Relaxed structures: Sn2AsTe

Films of Sn2AsTe with (11-20) faces were cut to different thicknesses. Each has the bulk's composition, and bare surfaces. Indices refer to the conventional cell of the ordered crystal (R3m). The in-plane lattice was held at the bulk's, and all atoms relaxed.

Sn2AsTe (R3m), relaxed in PBEsol:
{"group": "R3m", "cell": {"a": 4.081, "c": 22.496}, "sites": [["As", "3a", 0, 0, 0.5889], ["Sn", "3a", 0, 0, 0.1858], ["Sn", "3a", 0, 0, 0.9986], ["Te", "3a", 0, 0, 0.4164]]}

The (11-20) surface of Sn2AsTe (R3m), 4.1 Å film, relaxed in r2SCAN:
8
Lattice="8.1637 0.0646 0 -2.145 6.827 0 0 0 15.041" pbc="T T F"
Te 5.383 1.68 6.253
As 0.511 4.616 6.37
Sn -1.955 6.449 6.881
Sn 2.787 3.12 7.126
Sn 1.714 6.534 7.915
Sn -0.883 3.035 8.16
As 1.583 1.202 8.671
Te 4.311 5.093 8.788

The (11-20) surface of Sn2AsTe (R3m), 4.1 Å film, relaxed in PBEsol:
8
Lattice="7.8601 -0.0001 0 -2.1187 6.7434 0 0 0 15.041" pbc="T T F"
Te 5.323 1.382 6.223
As 0.348 4.723 6.305
Sn 2.654 3.055 6.981
Sn -1.973 6.419 6.96
Sn -0.914 3.047 8.081
Sn 1.595 6.426 8.06
As 1.408 1.352 8.736
Te 4.264 4.754 8.818

The (11-20) surface of Sn2AsTe (R3m), 6.1 Å film, relaxed in r2SCAN:
12
Lattice="8.1637 0.0646 0 -2.145 6.827 0 0 0 17.082" pbc="T T F"
Te 5.917 0.737 6.423
Sn 3.28 1.915 6.603
As -0.133 6.313 6.575
Sn 7.059 3.442 6.697
Sn 0.209 0.109 8.541
As 0.831 2.787 8.541
Te 4.86 4.15 8.541
Sn 1.577 5.622 8.541
Sn 7.059 3.442 10.385
Sn 3.28 1.915 10.479
As -0.133 6.313 10.507
Te 5.917 0.737 10.659

The (11-20) surface of Sn2AsTe (R3m), 6.1 Å film, relaxed in PBEsol:
12
Lattice="7.8601 -0.0001 0 -2.1187 6.7434 0 0 0 17.082" pbc="T T F"
Te 5.715 0.622 6.464
As -0.216 6.169 6.556
Sn 3.105 1.888 6.681
Sn -1.057 3.369 6.726
Sn 0.134 0.106 8.541
As 0.882 2.742 8.541
Te 4.564 4.031 8.541
Sn 1.561 5.645 8.541
Sn 3.105 1.888 10.401
Sn -1.057 3.369 10.356
As -0.216 6.169 10.526
Te 5.715 0.622 10.618

The (11-20) surface of Sn2AsTe (R3m), 8.2 Å film, relaxed in r2SCAN:
16
Lattice="8.1637 0.0646 0 -2.145 6.827 0 0 0 19.1231" pbc="T T F"
Sn 2.946 1.912 6.142
Sn -0.748 3.565 6.341
Te 5.62 0.435 6.506
As -0.288 6.327 6.737
Sn 7.911 0.302 8.223
As 1.247 2.719 8.165
Te 5.394 4.101 8.392
Sn 1.679 5.605 8.504
Sn 2.751 2.191 10.619
Te 6.467 0.688 10.731
Sn 6.838 3.716 10.9
As 0.175 6.133 10.958
As 0.785 2.913 12.386
Te 4.547 3.849 12.617
Sn 0.325 0.152 12.782
Sn 1.873 5.326 12.981

The (11-20) surface of Sn2AsTe (R3m), 8.2 Å film, relaxed in PBEsol:
16
Lattice="7.8601 -0.0001 0 -2.1187 6.7434 0 0 0 19.1231" pbc="T T F"
Te 5.587 0.55 6.518
As -0.231 6.225 6.465
Sn 2.947 2.028 6.577
Sn -0.936 3.367 6.658
Sn 1.683 5.565 8.281
Sn 0.078 0.037 8.399
Te 4.755 3.921 8.497
As 0.94 2.722 8.615
As -0.119 6.093 10.508
Te 5.814 0.55 10.626
Sn -0.981 3.409 10.724
Sn 2.743 2.193 10.842
Sn 1.888 5.4 12.546
Sn -1.995 6.739 12.465
Te 4.528 3.921 12.605
As 0.828 2.853 12.658
